Relaxed structures: K2CaC2O6

In K2CaC2O6, one K atom in 8 was replaced by Sr or Ba. All runs used one cell of 44 atoms, in which the atoms and the lattice relaxed.

K2CaC2O6 (R-3m), relaxed in LDA (VASP):
{"group": "R-3m", "cell": {"a": 5.304, "c": 17.38}, "sites": [["C", "6c", 0, 0, 0.4141], ["Ca", "3a", 0, 0, 0], ["K", "6c", 0, 0, 0.2081], ["O", "18h", 0.0528, 0.5264, 0.2521]]}

K2CaC2O6 (R-3m), relaxed in WC (SIESTA):
{"group": "R-3m", "cell": {"a": 5.345, "c": 18.002}, "sites": [["C", "6c", 0, 0, 0.4134], ["Ca", "3a", 0, 0, 0], ["K", "6c", 0, 0, 0.2091], ["O", "18h", 0.0512, 0.5256, 0.2526]]}

Sr substituting for K in K2CaC2O6 (R-3m), 1 in 8, relaxed in r2SCAN (VASP):
{"group": "R3m", "cell": {"a": 10.71, "c": 18.18}, "sites": [["C", "3a", 0, 0, 0.4137], ["C", "3a", 0, 0, 0.5856], ["C", "9b", 0.1689, 0.3379, 0.7514], ["C", "9b", 0.1707, 0.3414, 0.9161], ["Ca", "3a", 0, 0, 0.0003], ["Ca", "9b", 0.1677, 0.3354, 0.3334], ["K", "3a", 0, 0, 0.7902], ["K", "9b", 0.0006, 0.5003, 0.2081], ["K", "9b", 0.1709, 0.3418, 0.1236], ["O", "9b", 0.0697, 0.1394, 0.4133], ["O", "9b", 0.1014, 0.2027, 0.9238], ["O", "9b", 0.1394, 0.0697, 0.5857], ["O", "9b", 0.1883, 0.0941, 0.0893], ["O", "18c", 0.0297, 0.2687, 0.7475], ["O", "18c", 0.1029, 0.414, 0.9146], ["Sr", "3a", 0, 0, 0.2038]]}

Sr substituting for K in K2CaC2O6 (R-3m), 1 in 8, relaxed in LDA (VASP):
{"group": "R3m", "cell": {"a": 10.548, "c": 17.487}, "sites": [["C", "3a", 0, 0, 0.4137], ["C", "3a", 0, 0, 0.5832], ["C", "9b", 0.1689, 0.3378, 0.7531], ["C", "9b", 0.1705, 0.3411, 0.9154], ["Ca", "3a", 0, 0, 0.9999], ["Ca", "9b", 0.1686, 0.3371, 0.3335], ["K", "3a", 0, 0, 0.7918], ["K", "9b", 0.0002, 0.5001, 0.2079], ["K", "9b", 0.1707, 0.3415, 0.1231], ["O", "9b", 0.0705, 0.141, 0.413], ["O", "9b", 0.1003, 0.2005, 0.9226], ["O", "9b", 0.141, 0.0705, 0.5834], ["O", "9b", 0.1865, 0.0933, 0.0901], ["O", "18c", 0.0279, 0.2676, 0.7488], ["O", "18c", 0.102, 0.4145, 0.9146], ["Sr", "3a", 0, 0, 0.2043]]}

Sr substituting for K in K2CaC2O6 (R-3m), 1 in 8, relaxed in WC (SIESTA):
{"group": "R3m", "cell": {"a": 10.645, "c": 17.86}, "sites": [["C", "3a", 0, 0, 0.4115], ["C", "3a", 0, 0, 0.5832], ["C", "9b", 0.1687, 0.3374, 0.7536], ["C", "9b", 0.1707, 0.3413, 0.9159], ["Ca", "3a", 0, 0, 0.0009], ["Ca", "9b", 0.1691, 0.3381, 0.3334], ["K", "3a", 0, 0, 0.7913], ["K", "9b", 0.167, 0.334, 0.5424], ["K", "9b", 0.1704, 0.3408, 0.1213], ["O", "9b", 0.0708, 0.1415, 0.4114], ["O", "9b", 0.1, 0.2001, 0.9234], ["O", "9b", 0.1415, 0.0708, 0.583], ["O", "9b", 0.1858, 0.0929, 0.0906], ["O", "18c", 0.0269, 0.2669, 0.7491], ["O", "18c", 0.1016, 0.4152, 0.9147], ["Sr", "3a", 0, 0, 0.2057]]}

Ba substituting for K in K2CaC2O6 (R-3m), 1 in 8, relaxed in r2SCAN (VASP) (doubtful):
{"group": "R3m", "cell": {"a": 10.772, "c": 18.231}, "sites": [["Ba", "3a", 0, 0, 0.2082], ["C", "3a", 0, 0, 0.4102], ["C", "3a", 0, 0, 0.5826], ["C", "9b", 0.1676, 0.3351, 0.7511], ["C", "9b", 0.1676, 0.3353, 0.9186], ["Ca", "3a", 0, 0, 0.0008], ["Ca", "9b", 0.1701, 0.3403, 0.3334], ["K", "3a", 0, 0, 0.7937], ["K", "9b", 0.1669, 0.3338, 0.5411], ["K", "9b", 0.1717, 0.3434, 0.1213], ["O", "9b", 0.0694, 0.1388, 0.4093], ["O", "9b", 0.0986, 0.1972, 0.9228], ["O", "9b", 0.1387, 0.0693, 0.583], ["O", "9b", 0.1917, 0.0959, 0.0867], ["O", "18c", 0.029, 0.2662, 0.7484], ["O", "18c", 0.0992, 0.4066, 0.9186]]}

Ba substituting for K in K2CaC2O6 (R-3m), 1 in 8, relaxed in LDA (VASP):
{"group": "R3m", "cell": {"a": 10.616, "c": 17.471}, "sites": [["Ba", "3a", 0, 0, 0.2095], ["C", "3a", 0, 0, 0.4108], ["C", "3a", 0, 0, 0.5811], ["C", "9b", 0.1674, 0.3349, 0.9175], ["C", "9b", 0.1676, 0.3352, 0.7526], ["Ca", "3a", 0, 0, 0.0004], ["Ca", "9b", 0.1703, 0.3407, 0.3336], ["K", "3a", 0, 0, 0.7939], ["K", "9b", 0.1669, 0.3339, 0.5413], ["K", "9b", 0.1712, 0.3424, 0.1209], ["O", "9b", 0.0702, 0.1403, 0.4099], ["O", "9b", 0.0976, 0.1951, 0.9213], ["O", "9b", 0.1402, 0.0701, 0.5815], ["O", "9b", 0.19, 0.095, 0.0874], ["O", "18c", 0.0274, 0.2655, 0.7494], ["O", "18c", 0.0982, 0.407, 0.9183]]}

Ba substituting for K in K2CaC2O6 (R-3m), 1 in 8, relaxed in WC (SIESTA):
{"group": "R3m", "cell": {"a": 10.717, "c": 17.867}, "sites": [["Ba", "3a", 0, 0, 0.2113], ["C", "3a", 0, 0, 0.4083], ["C", "3a", 0, 0, 0.581], ["C", "9b", 0.1674, 0.3348, 0.9186], ["C", "9b", 0.1676, 0.3351, 0.7527], ["Ca", "3a", 0, 0, 0.0017], ["Ca", "9b", 0.171, 0.3419, 0.3333], ["K", "3a", 0, 0, 0.7931], ["K", "9b", 0.1674, 0.3348, 0.5427], ["K", "9b", 0.1712, 0.3425, 0.1184], ["O", "9b", 0.0704, 0.1409, 0.4077], ["O", "9b", 0.0971, 0.1943, 0.9227], ["O", "9b", 0.1408, 0.0704, 0.5811], ["O", "9b", 0.1892, 0.0946, 0.0884], ["O", "18c", 0.0266, 0.265, 0.7494], ["O", "18c", 0.0976, 0.4071, 0.9186]]}
